Relaxed structures: AlB2N3

In AlB2N3, every Al atom was replaced by Sc or In. Each began in the structure of AlB2N3, and the atoms and the lattice relaxed within its symmetry.

ScB2N3 (P63/mmc), unstable to distortion according to a learned potential, relaxed in rev-vdW-DF2 (VASP):
{"group": "P6_3/mmc", "cell": {"a": 2.976, "c": 17.52}, "sites": [["B", "4e", 0, 0, 0.0747], ["N", "2d", "1/3", "2/3", 0.75], ["N", "4f", "1/3", "2/3", 0.0799], ["Sc", "2b", 0, 0, 0.25]]}
